Relaxed structures: LaScAl2O6

One point defect at a time was put into LaScAl2O6: Sc vacancy; Sc-on-La antisite. The perfect cell has 40 atoms. Its lattice was held, and the atoms relaxed.

A neutral Sc vacancy in LaScAl2O6 (Imm2), 40-atom cell, spin-polarized, relaxed in r2SCAN (VASP):
{"group": "Fmm2", "cell": {"a": 10.6, "b": 14.83, "c": 10.453}, "sites": [["Al", "8c", 0, 0.1259, 0.7511], ["Al", "8c", 0, 0.1268, 0.2497], ["Al", "16e", 0.2499, 0.1229, 0.9982], ["La", "8c", 0, 0.2452, 0.4995], ["La", "8d", 0.2484, 0, 0.7478], ["O", "4a", 0, 0, 0.278], ["O", "4a", 0, 0, 0.8063], ["O", "8b", 0.25, 0.25, 0.0574], ["O", "8c", 0, 0.249, 0.2195], ["O", "8d", 0.2357, 0, 0.9691], ["O", "16e", 0.1157, 0.1025, 0.1147], ["O", "16e", 0.1245, 0.1118, 0.6238], ["O", "16e", 0.1324, 0.1516, 0.8674], ["O", "16e", 0.1359, 0.1478, 0.3631], ["Sc", "4a", 0, 0, 0.0148], ["Sc", "8b", 0.25, 0.25, 0.2637]]}

A neutral Sc vacancy in LaScAl2O6 (Imm2), 40-atom cell, spin-polarized, relaxed in PBE (VASP):
{"group": "Fmm2", "cell": {"a": 10.694, "b": 14.974, "c": 10.521}, "sites": [["Al", "8c", 0, 0.1246, 0.2498], ["Al", "8c", 0, 0.1257, 0.7507], ["Al", "16e", 0.2498, 0.1231, 0.4985], ["La", "8c", 0, 0.2453, 0.499], ["La", "8d", 0.2499, 0, 0.7467], ["O", "4a", 0, 0, 0.2779], ["O", "4a", 0, 0, 0.8082], ["O", "8b", 0.25, 0.25, 0.0594], ["O", "8c", 0, 0.2483, 0.2182], ["O", "8d", 0.2391, 0, 0.9678], ["O", "16e", 0.1157, 0.1015, 0.113], ["O", "16e", 0.126, 0.112, 0.6248], ["O", "16e", 0.1324, 0.1529, 0.8676], ["O", "16e", 0.1363, 0.1491, 0.3628], ["Sc", "4a", 0, 0, 0.0186], ["Sc", "8b", 0.25, 0.25, 0.264]]}

A neutral Sc-on-La antisite in LaScAl2O6 (Imm2), 40-atom cell, relaxed in r2SCAN (VASP):
{"group": "Fmm2", "cell": {"a": 10.6, "b": 14.83, "c": 10.453}, "sites": [["Al", "8c", 0, 0.1201, 0.991], ["Al", "8c", 0, 0.1238, 0.504], ["Al", "16e", 0.2473, 0.124, 0.7524], ["La", "4a", 0, 0, 0.2498], ["La", "8b", 0.25, 0.25, 0.4983], ["O", "4a", 0, 0, 0.467], ["O", "4a", 0, 0, 0.9341], ["O", "8b", 0.25, 0.25, 0.2154], ["O", "8c", 0, 0.248, 0.5619], ["O", "8d", 0.2484, 0, 0.3115], ["O", "16e", 0.1165, 0.1546, 0.8655], ["O", "16e", 0.1173, 0.1481, 0.3678], ["O", "16e", 0.1261, 0.0931, 0.6263], ["O", "16e", 0.1355, 0.0968, 0.1096], ["Sc", "4a", 0, 0, 0.7322], ["Sc", "8c", 0, 0.25, 0.7666], ["Sc", "8d", 0.244, 0, 0.5165]]}
